Relaxed structures: SnGe4C

Films of SnGe4C with (100) faces were cut to different thicknesses. Hydrogen caps every broken bond. Indices refer to the conventional cell of the ordered crystal (I-4m2). The in-plane lattice was held at the bulk's, and all atoms relaxed.

The (100) surface of SnGe4C (I-4m2), 3.8 Å film, hydrogen-capped, relaxed in r2SCAN:
24
Lattice="16.7318 0 0 0 3.8445 0 0 0 17.6638" pbc="T T F"
H 1.968 1.922 6.016
H 5.402 0 6.236
H 16.214 0 6.415
H 13.049 1.922 6.709
H 10.236 0 7.134
Ge 2.657 1.922 7.382
H 7.88 1.922 7.511
Sn 4.306 0 7.565
Ge 15.462 0 7.755
Ge 14.037 1.922 7.881
Ge 9.449 0 8.456
C 8.43 1.922 8.46
C 0.064 0 9.203
Ge 1.083 1.922 9.208
Ge 5.671 0 9.783
Ge 7.096 1.922 9.909
Sn 12.672 1.922 10.099
H 16.246 0 10.152
Ge 11.023 0 10.282
H 1.87 1.922 10.53
H 4.683 0 10.955
H 7.848 1.922 11.249
H 13.768 1.922 11.427
H 10.333 0 11.647

The (100) surface of SnGe4C (I-4m2), 3.8 Å film, hydrogen-capped, relaxed in PBEsol:
24
Lattice="16.7973 0 0 0 3.8228 0 0 0 17.6638" pbc="T T F"
H 2 1.911 5.969
H 5.426 0 6.222
H 16.255 0 6.389
H 13.08 1.911 6.715
H 10.288 0 7.163
Ge 2.665 1.911 7.361
H 7.925 1.911 7.518
Sn 4.328 0 7.558
Ge 15.518 0 7.752
Ge 14.083 1.911 7.891
Ge 9.478 0 8.486
C 8.47 1.911 8.481
C 0.072 0 9.182
Ge 1.079 1.911 9.178
Ge 5.684 0 9.773
Ge 7.12 1.911 9.912
H 16.324 0 10.146
Sn 12.727 1.911 10.106
Ge 11.064 0 10.303
H 1.89 1.911 10.501
H 4.682 0 10.949
H 7.856 1.911 11.275
H 13.825 1.911 11.441
H 10.398 0 11.695

The (100) surface of SnGe4C (I-4m2), 5.7 Å film, hydrogen-capped, relaxed in r2SCAN:
30
Lattice="16.7318 0 0 0 3.8445 0 0 0 19.5758" pbc="T T F"
H 5.074 0 6.25
H 1.705 1.922 6.505
H 13.696 1.922 6.45
H 9.95 0 6.551
H 16.725 0 6.953
H 7.594 1.922 7.308
Sn 4.187 0 7.728
Ge 2.526 1.922 7.797
Ge 14.301 1.922 7.86
Ge 9.32 0 7.954
Ge 15.719 0 8.115
C 8.317 1.922 8.134
C 0.041 0 9.788
Ge 5.772 0 9.788
Ge 10.886 0 9.788
Ge 1.116 1.922 9.788
Ge 7.231 1.922 9.788
Sn 12.551 1.922 9.788
C 8.317 1.922 11.442
Ge 15.719 0 11.46
Ge 9.32 0 11.622
Ge 14.301 1.922 11.715
Sn 4.187 0 11.848
Ge 2.526 1.922 11.779
H 7.594 1.922 12.268
H 16.725 0 12.623
H 9.95 0 13.025
H 1.705 1.922 13.071
H 13.696 1.922 13.125
H 5.074 0 13.326

The (100) surface of SnGe4C (I-4m2), 5.7 Å film, hydrogen-capped, relaxed in PBEsol:
30
Lattice="16.7973 0 0 0 3.8228 0 0 0 19.5758" pbc="T T F"
H 5.085 0 6.246
H 13.754 1.911 6.44
H 9.975 0 6.547
H 1.709 1.911 6.49
H 0.029 0 6.954
H 7.624 1.911 7.304
Sn 4.197 0 7.733
Ge 2.514 1.911 7.81
Ge 14.369 1.911 7.859
Ge 9.344 0 7.964
Ge 15.799 0 8.118
C 8.352 1.911 8.14
C 0.053 0 9.788
Ge 5.781 0 9.788
Ge 10.927 0 9.788
Ge 1.078 1.911 9.788
Ge 7.266 1.911 9.788
Sn 12.625 1.911 9.788
C 8.352 1.911 11.436
Ge 15.799 0 11.457
Ge 9.344 0 11.612
Ge 14.369 1.911 11.717
Sn 4.197 0 11.843
Ge 2.514 1.911 11.766
H 7.624 1.911 12.272
H 0.029 0 12.622
H 9.975 0 13.029
H 1.709 1.911 13.086
H 13.754 1.911 13.136
H 5.085 0 13.33

The (100) surface of SnGe4C (I-4m2), 7.6 Å film, hydrogen-capped, relaxed in r2SCAN:
36
Lattice="16.7318 0 0 0 3.8445 0 0 0 21.4879" pbc="T T F"
H 14.051 1.922 6.257
H 5.117 0 6.351
H 9.595 0 6.456
H 1.785 1.922 6.564
H 0.191 0 7.094
H 7.336 1.922 7.499
Ge 14.453 1.922 7.738
Sn 4.236 0 7.836
Ge 9.112 0 7.917
Ge 2.564 1.922 7.883
Ge 15.83 0 8.175
C 8.159 1.922 8.227
Sn 12.526 1.922 9.481
Ge 10.857 0 9.569
C 0.058 0 9.911
Ge 5.755 0 9.949
Ge 1.15 1.922 9.882
Ge 7.23 1.922 9.982
Ge 15.596 0 11.506
Ge 14.121 1.922 11.539
Ge 9.516 0 11.606
C 8.424 1.922 11.577
Ge 2.491 1.922 11.919
Sn 4.16 0 12.007
C 16.525 0 13.261
Ge 7.464 1.922 13.312
Ge 10.93 0 13.605
Ge 0.746 1.922 13.571
Ge 6.087 0 13.749
Sn 12.602 1.922 13.652
H 15.702 0 13.988
H 8.557 1.922 14.394
H 10.151 0 14.924
H 1.229 1.922 15.032
H 13.483 1.922 15.137
H 5.685 0 15.231

The (100) surface of SnGe4C (I-4m2), 7.6 Å film, hydrogen-capped, relaxed in PBEsol:
36
Lattice="16.7973 0 0 0 3.8228 0 0 0 21.4879" pbc="T T F"
H 14.126 1.911 6.249
H 5.113 0 6.349
H 9.632 0 6.448
H 1.786 1.911 6.546
H 0.241 0 7.119
H 7.36 1.911 7.488
Ge 14.526 1.911 7.745
Sn 4.24 0 7.848
Ge 9.134 0 7.919
Ge 2.541 1.911 7.896
Ge 15.915 0 8.193
C 8.193 1.911 8.221
Sn 12.59 1.911 9.476
Ge 10.89 0 9.569
C 0.067 0 9.931
Ge 5.772 0 9.949
Ge 1.119 1.911 9.896
Ge 7.268 1.911 9.973
Ge 15.667 0 11.515
Ge 14.17 1.911 11.539
Ge 9.518 0 11.591
C 8.466 1.911 11.557
Ge 2.492 1.911 11.919
Sn 4.191 0 12.012
C 16.592 0 13.267
Ge 7.516 1.911 13.295
Ge 10.94 0 13.592
Ge 0.736 1.911 13.569
Sn 12.639 1.911 13.64
Ge 6.128 0 13.743
H 15.758 0 14
H 8.64 1.911 14.369
H 10.184 0 14.941
H 1.233 1.911 15.04
H 13.512 1.911 15.139
H 5.727 0 15.239
